Computed properties of SnZr2O6 (C2)

This crystal was derived from GeSi2O6 (C2; itself made from SiO2 by substitution) by replacing Ge by Sn, then replacing Si by Zr.

Method
PBEsol: plane-wave DFT (our DFT code), gave the structure
HSE06+D3(BJ)-ATM: hybrid DFT (our DFT code), at the PBEsol geometry
r2SCAN: meta-GGA DFT (VASP), at the PBEsol geometry

Computing times, on virtual CPUs of a shared Intel Xeon (Granite Rapids) server
Method | k-points | One run
PBEsol (our DFT code) | 6×6×4 | 2.3 min on 1 CPU
r2SCAN (VASP) | 6×6×4 | not given
HSE06+D3(BJ)-ATM (our DFT code) | 3×3×3 | 4.7 min on 1 CPU
One run is the wall time to compute the 9-atom cell from scratch, at fixed geometry with those k-points, plus any analysis of its bands, orbitals and charges, which differs between methods.

Structure
The crystal is monoclinic (C2). Its primitive cell in JSON:
{"lattice_angstrom": [[5.2347, -3.0612, 0.0732], [5.2347, 3.0612, 0.0732], [0.0916, 0.0, 6.6508]], "species": ["O", "O", "O", "O", "O", "O", "Zr", "Zr", "Sn"], "fractional": [[0.8099, 0.7662, 0.0094], [0.7454, 0.4101, 0.704], [0.441, 0.8228, 0.374], [0.1772, 0.559, 0.626], [0.5899, 0.2546, 0.296], [0.2338, 0.1901, 0.9906], [0.9923, 0.4786, 0.8313], [0.5214, 0.0077, 0.1687], [0.4891, 0.5109, 0.5]]}

Stability
At 0 K, PBEsol finds no imaginary vibration at the zone centre, though PBEsol in the program VASP finds almost no stiffness against one strain.

Properties
Property | Method and value
Band gap (eV) | PBEsol gives 3.81, HSE06+D3(BJ)-ATM gives 5.44, r2SCAN gives 4.35
Formation energy (eV/atom) | PBEsol gives −2.538
Volume per atom (Å³) | PBEsol gives 23.68
Bulk modulus (GPa) | PBEsol gives 4

In PBEsol the gap is nearly direct; the valence edge is mainly O p. Local-orbital WC in the program SIESTA has no result, as its relaxation didn't settle in 14 steps. Local-orbital LDA in the program CP2K has no result, as its relaxation didn't settle in 14 steps.